Relaxed structures: CdZnO2

One point defect at a time was put into CdZnO2: O vacancy (site 7 of 8); Zn vacancy (site 3 of 4); Cd vacancy (site 2 of 4). The perfect cell has 32 atoms. Its lattice was held, and the atoms relaxed.

CdZnO2 (Cm), relaxed in r2SCAN:
{"group": "Cm", "cell": {"a": 22.772, "b": 3.381, "c": 5.974, "beta": 104.77}, "sites": [["Cd", "2a", 0.0002, 0.5, 0.1625], ["Cd", "2a", 0.1278, 0, 0.4713], ["Cd", "2a", 0.2524, 0.5, 0.4023], ["Cd", "2a", 0.4972, 0.5, 0.6662], ["O", "2a", 0.0982, 0, 0.791], ["O", "2a", 0.0998, 0.5, 0.2385], ["O", "2a", 0.2198, 0.5, 0.0242], ["O", "2a", 0.2264, 0, 0.5831], ["O", "2a", 0.3434, 0, 0.0159], ["O", "2a", 0.3515, 0.5, 0.5179], ["O", "2a", 0.4586, 0, 0.7989], ["O", "2a", 0.4609, 0.5, 0.2958], ["Zn", "2a", 0.1292, 0.5, 0.9571], ["Zn", "2a", 0.2528, 0, 0.9193], ["Zn", "2a", 0.3704, 0, 0.7109], ["Zn", "2a", 0.3721, 0.5, 0.2057]]}

A neutral O vacancy (site 7 of 8) in CdZnO2 (Cm), 32-atom cell, relaxed in r2SCAN:
31
Lattice="0 6.7611 0 1.5272 3.3806 -5.7758 -11.386 1.6903 -0.0072" pbc="T T T"
O -2.036 5.072 -5.701
O -2.023 8.456 -5.692
O -4.892 6.765 -5.619
O -4.868 10.138 -5.608
Zn -1.851 3.387 -4.669
Cd 1.13 4.828 -4.709
Cd 1.138 8.685 -4.711
Zn -1.627 6.761 -4.578
O -8.022 6.744 -4.428
O -8.008 10.159 -4.423
O 0.269 6.759 -4.08
Cd -4.738 3.37 -3.423
Cd -4.703 6.77 -3.439
Cd -7.66 5.075 -3.074
Cd -7.726 8.447 -3.124
O -2.575 3.381 -2.828
O -2.593 6.764 -2.784
O -5.567 5.077 -2.402
O -5.623 8.443 -2.417
Cd 0.455 3.38 -2.154
Cd 0.478 6.759 -1.895
Zn -2.418 1.689 -1.672
Zn -2.422 5.075 -1.674
O -8.828 5.074 -1.23
O -8.791 8.449 -1.218
O -0.561 1.741 -1.1
O -0.563 5.019 -1.101
Zn -5.551 1.7 -0.482
Zn -5.529 5.061 -0.467
Zn -8.428 3.395 -0.253
Zn -8.415 6.747 -0.25

A neutral O vacancy (site 7 of 8) in CdZnO2 (Cm), 32-atom cell, relaxed in PBEsol:
31
Lattice="0 6.7405 0 1.5214 3.3703 -5.7504 -11.3825 1.6851 -0.0177" pbc="T T T"
O -2.039 5.056 -5.681
O -2.026 8.43 -5.673
O -4.901 6.745 -5.598
O -4.883 10.107 -5.589
Cd 1.125 4.813 -4.686
Cd 1.13 8.661 -4.687
Zn -1.828 3.376 -4.646
Zn -1.633 6.74 -4.56
O -8.036 6.724 -4.416
O -8.028 10.128 -4.413
O 0.263 6.738 -4.065
Cd -4.726 3.359 -3.411
Cd -4.705 6.75 -3.426
Cd -7.66 5.058 -3.071
Cd -7.722 8.423 -3.119
O -2.573 3.371 -2.815
O -2.601 6.743 -2.776
O -5.576 5.058 -2.402
O -5.629 8.421 -2.416
Cd 0.458 3.37 -2.148
Cd 0.483 6.739 -1.888
Zn -2.416 1.681 -1.667
Zn -2.419 5.062 -1.669
O -8.834 5.058 -1.238
O -8.793 8.424 -1.223
O -0.557 1.736 -1.097
O -0.559 5.003 -1.098
Zn -5.546 1.694 -0.48
Zn -5.525 5.047 -0.465
Zn -8.426 3.385 -0.259
Zn -8.416 6.726 -0.257

A neutral Zn vacancy (site 3 of 4) in CdZnO2 (Cm), 32-atom cell, spin-polarized, relaxed in r2SCAN:
31
Lattice="0 6.7611 0 1.5272 3.3806 -5.7758 -11.386 1.6903 -0.0072" pbc="T T T"
O -4.838 10.139 -5.687
O -4.897 6.72 -5.65
Cd 1.199 5.108 -4.827
Cd 1.237 8.425 -4.83
Zn -1.785 6.782 -4.592
O -7.954 6.833 -4.463
O -7.929 10.106 -4.485
O 0.096 6.782 -4.051
O -10.163 5.076 -3.633
Cd -4.685 3.402 -3.51
Cd -4.827 6.699 -3.468
Cd -7.919 5.08 -3.142
Cd -7.632 8.482 -3.106
O -2.715 6.762 -2.798
O -2.75 3.396 -2.551
O -5.796 5.014 -2.512
O -5.561 8.46 -2.463
Cd 0.504 6.77 -1.925
Zn -2.557 1.665 -1.676
Cd 0.417 3.383 -1.692
Zn -2.54 5.113 -1.661
O -8.791 8.451 -1.251
O -0.68 1.63 -1.147
O -8.772 5.074 -1.116
O -0.67 5.144 -1.143
Zn -5.588 5.027 -0.572
Zn -5.496 1.686 -0.52
Zn -8.366 3.369 -0.256
Zn -8.332 6.775 -0.269
O -3.695 4.851 -0.099
O -3.622 1.894 -0.043

A neutral Zn vacancy (site 3 of 4) in CdZnO2 (Cm), 32-atom cell, spin-polarized, relaxed in PBEsol:
31
Lattice="0 6.7405 0 1.5214 3.3703 -5.7504 -11.3825 1.6851 -0.0177" pbc="T T T"
O -4.856 10.109 -5.663
O -4.909 6.701 -5.627
Cd 1.199 5.105 -4.807
Cd 1.236 8.388 -4.81
Zn -1.801 6.761 -4.59
O -7.965 6.818 -4.451
O -7.941 10.067 -4.473
O 0.085 6.762 -4.031
O -10.147 5.062 -3.646
Cd -4.656 3.392 -3.491
Cd -4.812 6.676 -3.449
Cd -7.907 5.064 -3.142
Cd -7.625 8.455 -3.093
O -2.711 6.741 -2.779
O -2.734 3.383 -2.567
O -5.798 4.996 -2.508
O -5.566 8.434 -2.458
Cd 0.498 6.748 -1.911
Zn -2.57 1.676 -1.665
Cd 0.409 3.373 -1.71
Zn -2.555 5.079 -1.65
O -8.801 8.426 -1.255
O -0.681 1.63 -1.145
O -8.79 5.059 -1.133
O -0.674 5.122 -1.141
Zn -5.569 5.016 -0.565
Zn -5.481 1.679 -0.511
Zn -8.364 3.364 -0.265
Zn -8.33 6.751 -0.277
O -3.698 4.855 -0.087
O -3.624 1.874 -0.035

A neutral Cd vacancy (site 2 of 4) in CdZnO2 (Cm), 32-atom cell, spin-polarized, relaxed in r2SCAN:
31
Lattice="0 6.7611 0 1.5272 3.3806 -5.7758 -11.386 1.6903 -0.0072" pbc="T T T"
O -2.047 5.074 -5.684
O -2.072 8.453 -5.677
O -4.88 6.752 -5.61
O -4.877 10.155 -5.606
Cd -10.082 6.732 -4.837
Cd -10.049 10.178 -4.818
Zn -1.737 3.382 -4.579
Zn -1.692 6.764 -4.584
O -7.948 6.807 -4.509
O -7.921 10.069 -4.488
O 0.158 3.377 -4.062
O 0.209 6.769 -4.086
Cd -4.84 3.428 -3.423
Cd -4.79 6.73 -3.428
Cd -7.66 8.422 -3.102
O -2.699 3.386 -2.797
O -2.659 6.762 -2.792
O -5.602 8.449 -2.391
O -5.576 5.09 -2.339
Cd -10.872 5.077 -1.935
Cd 0.434 6.76 -1.934
Zn -2.513 1.701 -1.686
Zn -2.511 5.066 -1.67
O -8.816 8.443 -1.257
O -0.63 1.71 -1.173
O -0.63 5.055 -1.152
O -8.84 5.067 -1.114
Zn -5.495 1.692 -0.456
Zn -5.539 5.073 -0.446
Zn -8.343 3.359 -0.297
Zn -8.341 6.77 -0.293

A neutral Cd vacancy (site 2 of 4) in CdZnO2 (Cm), 32-atom cell, spin-polarized, relaxed in PBEsol:
31
Lattice="0 6.7405 0 1.5214 3.3703 -5.7504 -11.3825 1.6851 -0.0177" pbc="T T T"
O -2.065 5.057 -5.663
O -4.894 6.737 -5.599
O -2.069 8.425 -5.633
O -4.894 10.12 -5.596
Cd -10.046 6.704 -4.81
Cd -10.048 10.141 -4.81
Zn -1.733 3.37 -4.555
Zn -1.692 6.741 -4.559
O -7.942 6.768 -4.473
O -7.943 10.065 -4.471
O 0.21 6.736 -4.066
O 0.159 3.369 -4.044
Cd -4.836 3.404 -3.425
Cd -4.796 6.725 -3.427
Cd -7.687 8.414 -3.123
O -2.698 3.365 -2.785
O -2.663 6.749 -2.781
O -5.628 8.426 -2.394
O -5.461 5.07 -2.326
Cd -10.854 5.063 -1.929
Cd 0.44 6.732 -1.917
Zn -2.504 1.694 -1.674
Zn -2.541 5.051 -1.667
O -8.815 8.423 -1.263
O -0.624 1.702 -1.158
O -0.649 5.036 -1.155
O -8.842 5.054 -1.155
Zn -5.508 1.688 -0.461
Zn -5.532 5.058 -0.449
Zn -8.37 3.374 -0.306
Zn -8.37 6.734 -0.305
